Relaxed structures: Fe

Films of Fe with (110) faces were cut to different thicknesses. Each has the bulk's composition, and bare surfaces. The in-plane lattice was held at the bulk's, and all atoms relaxed.

The (110) surface of Fe (Fm-3m), 3.6 Å film, relaxed in PBEsol (VASP) (doubtful):
3
Lattice="2.4061 0 0 0 3.4027 0 0 0 15.406" pbc="T T F"
Fe 1.203 1.701 6.609
Fe 0 0 7.703
Fe 1.203 1.701 8.797

The (110) surface of Fe (Fm-3m), 3.6 Å film, relaxed in PW91 (SIESTA) (doubtful):
3
Lattice="2.4395 0 0 0 3.4499 0 0 0 15.406" pbc="T T F"
Fe 1.22 1.725 6.598
Fe 0 0 7.703
Fe 1.22 1.725 8.808

The (110) surface of Fe (Fm-3m), 6.0 Å film, relaxed in PBEsol (VASP) (doubtful):
5
Lattice="2.4061 0 0 0 3.4027 0 0 0 17.8121" pbc="T T F"
Fe 1.203 1.701 6.627
Fe 0 0 7.654
Fe 1.203 1.701 8.906
Fe 0 0 10.158
Fe 1.203 1.701 11.185

The (110) surface of Fe (Fm-3m), 6.0 Å film, relaxed in PW91 (SIESTA) (doubtful):
5
Lattice="2.4395 0 0 0 3.4499 0 0 0 17.8121" pbc="T T F"
Fe 1.22 1.725 6.598
Fe 0 0 7.633
Fe 1.22 1.725 8.906
Fe 0 0 10.179
Fe 1.22 1.725 11.215

The (110) surface of Fe (Fm-3m), 8.4 Å film, relaxed in PBEsol (VASP) (doubtful):
7
Lattice="2.4061 0 0 0 3.4027 0 0 0 20.2181" pbc="T T F"
Fe 1.203 1.701 6.624
Fe 0 0 7.655
Fe 1.203 1.701 8.901
Fe 0 0 10.109
Fe 1.203 1.701 11.317
Fe 0 0 12.563
Fe 1.203 1.701 13.594

The (110) surface of Fe (Fm-3m), 8.4 Å film, relaxed in PW91 (SIESTA) (doubtful):
7
Lattice="2.4395 0 0 0 3.4499 0 0 0 20.2181" pbc="T T F"
Fe 1.22 1.725 6.581
Fe 0 0 7.623
Fe 1.22 1.725 8.89
Fe 0 0 10.109
Fe 1.22 1.725 11.328
Fe 0 0 12.595
Fe 1.22 1.725 13.638

The (110) surface of Fe (Fm-3m), 10.8 Å film, relaxed in PBEsol (VASP) (doubtful):
9
Lattice="2.4061 0 0 0 3.4027 0 0 0 22.6242" pbc="T T F"
Fe 1.203 1.701 6.628
Fe 0 0 7.646
Fe 1.203 1.701 8.909
Fe 0 0 10.113
Fe 1.203 1.701 11.312
Fe 0 0 12.511
Fe 1.203 1.701 13.716
Fe 0 0 14.978
Fe 1.203 1.701 15.996

The (110) surface of Fe (Fm-3m), 10.8 Å film, relaxed in PW91 (SIESTA) (doubtful):
9
Lattice="2.4395 0 0 0 3.4499 0 0 0 22.6242" pbc="T T F"
Fe 1.22 1.725 6.564
Fe 0 0 7.596
Fe 1.22 1.725 8.877
Fe 0 0 10.093
Fe 1.22 1.725 11.312
Fe 0 0 12.531
Fe 1.22 1.725 13.747
Fe 0 0 15.028
Fe 1.22 1.725 16.06
